Relaxed structures: AlN

In AlN, every Al atom was replaced by B, Ga or In. Each began in the structure of AlN, and the atoms and the lattice relaxed within its symmetry.

AlN (R3m), relaxed in r2SCAN (VASP):
{"group": "R3m", "cell": {"a": 3.094, "c": 37.652}, "sites": [["Al", "3a", 0, 0, 0], ["Al", "3a", 0, 0, 0.1332], ["Al", "3a", 0, 0, 0.2665], ["Al", "3a", 0, 0, 0.5329], ["Al", "3a", 0, 0, 0.733], ["N", "3a", 0, 0, 0.0828], ["N", "3a", 0, 0, 0.2161], ["N", "3a", 0, 0, 0.4828], ["N", "3a", 0, 0, 0.6829], ["N", "3a", 0, 0, 0.9496]]}

AlN (R3m), relaxed in PBEsol (VASP):
{"group": "R3m", "cell": {"a": 3.101, "c": 37.734}, "sites": [["Al", "3a", 0, 0, 0.267], ["Al", "3a", 0, 0, 0.4671], ["Al", "3a", 0, 0, 0.7335], ["Al", "3a", 0, 0, 0.8667], ["Al", "3a", 0, 0, 0], ["N", "3a", 0, 0, 0.0504], ["N", "3a", 0, 0, 0.3171], ["N", "3a", 0, 0, 0.5172], ["N", "3a", 0, 0, 0.7839], ["N", "3a", 0, 0, 0.9172]]}

BN (R3m), relaxed in r2SCAN (VASP):
{"group": "R3m", "cell": {"a": 2.551, "c": 31.408}, "sites": [["B", "3a", 0, 0, 0.0006], ["B", "3a", 0, 0, 0.267], ["B", "3a", 0, 0, 0.4669], ["B", "3a", 0, 0, 0.7336], ["B", "3a", 0, 0, 0.8671], ["N", "3a", 0, 0, 0.0504], ["N", "3a", 0, 0, 0.3172], ["N", "3a", 0, 0, 0.5171], ["N", "3a", 0, 0, 0.7835], ["N", "3a", 0, 0, 0.9169]]}

BN (R3m), relaxed in PBEsol (VASP):
{"group": "R3m", "cell": {"a": 2.547, "c": 31.359}, "sites": [["B", "3a", 0, 0, 0.1329], ["B", "3a", 0, 0, 0.2664], ["B", "3a", 0, 0, 0.5331], ["B", "3a", 0, 0, 0.733], ["B", "3a", 0, 0, 0.9994], ["N", "3a", 0, 0, 0.0831], ["N", "3a", 0, 0, 0.2165], ["N", "3a", 0, 0, 0.4829], ["N", "3a", 0, 0, 0.6828], ["N", "3a", 0, 0, 0.9496]]}

GaN (R3m), relaxed in r2SCAN (VASP):
{"group": "R3m", "cell": {"a": 3.187, "c": 38.987}, "sites": [["Ga", "3a", 0, 0, 0.1331], ["Ga", "3a", 0, 0, 0.2664], ["Ga", "3a", 0, 0, 0.533], ["Ga", "3a", 0, 0, 0.733], ["Ga", "3a", 0, 0, 0.9998], ["N", "3a", 0, 0, 0.083], ["N", "3a", 0, 0, 0.2163], ["N", "3a", 0, 0, 0.4829], ["N", "3a", 0, 0, 0.6829], ["N", "3a", 0, 0, 0.9496]]}

GaN (R3m), relaxed in PBEsol (VASP):
{"group": "R3m", "cell": {"a": 3.18, "c": 38.917}, "sites": [["Ga", "3a", 0, 0, 0.0003], ["Ga", "3a", 0, 0, 0.267], ["Ga", "3a", 0, 0, 0.467], ["Ga", "3a", 0, 0, 0.7336], ["Ga", "3a", 0, 0, 0.8669], ["N", "3a", 0, 0, 0.0504], ["N", "3a", 0, 0, 0.3171], ["N", "3a", 0, 0, 0.5171], ["N", "3a", 0, 0, 0.7837], ["N", "3a", 0, 0, 0.917]]}

InN (R3m), relaxed in r2SCAN (VASP):
{"group": "R3m", "cell": {"a": 3.543, "c": 43.199}, "sites": [["In", "3a", 0, 0, 0.0001], ["In", "3a", 0, 0, 0.2669], ["In", "3a", 0, 0, 0.467], ["In", "3a", 0, 0, 0.7336], ["In", "3a", 0, 0, 0.8669], ["N", "3a", 0, 0, 0.0504], ["N", "3a", 0, 0, 0.3171], ["N", "3a", 0, 0, 0.5171], ["N", "3a", 0, 0, 0.7838], ["N", "3a", 0, 0, 0.9171]]}

InN (R3m), relaxed in PBEsol (VASP):
{"group": "R3m", "cell": {"a": 3.532, "c": 43.076}, "sites": [["In", "3a", 0, 0, 0.1331], ["In", "3a", 0, 0, 0.2664], ["In", "3a", 0, 0, 0.533], ["In", "3a", 0, 0, 0.7331], ["In", "3a", 0, 0, 0.9998], ["N", "3a", 0, 0, 0.0829], ["N", "3a", 0, 0, 0.2162], ["N", "3a", 0, 0, 0.4829], ["N", "3a", 0, 0, 0.6829], ["N", "3a", 0, 0, 0.9496]]}

GaN (R3m), held on the lattice of AlN, relaxed in r2SCAN (VASP):
{"group": "R3m", "cell": {"a": 3.094, "c": 37.652}, "sites": [["Ga", "3a", 0, 0, 0.1332], ["Ga", "3a", 0, 0, 0.2664], ["Ga", "3a", 0, 0, 0.5331], ["Ga", "3a", 0, 0, 0.733], ["Ga", "3a", 0, 0, 0.9997], ["N", "3a", 0, 0, 0.0829], ["N", "3a", 0, 0, 0.2162], ["N", "3a", 0, 0, 0.4829], ["N", "3a", 0, 0, 0.6828], ["N", "3a", 0, 0, 0.9495]]}

GaN (R3m), held on the lattice of AlN, relaxed in PBEsol (VASP):
{"group": "R3m", "cell": {"a": 3.101, "c": 37.734}, "sites": [["Ga", "3a", 0, 0, 0.0002], ["Ga", "3a", 0, 0, 0.2669], ["Ga", "3a", 0, 0, 0.4669], ["Ga", "3a", 0, 0, 0.7335], ["Ga", "3a", 0, 0, 0.8669], ["N", "3a", 0, 0, 0.0504], ["N", "3a", 0, 0, 0.3171], ["N", "3a", 0, 0, 0.5171], ["N", "3a", 0, 0, 0.7838], ["N", "3a", 0, 0, 0.9171]]}
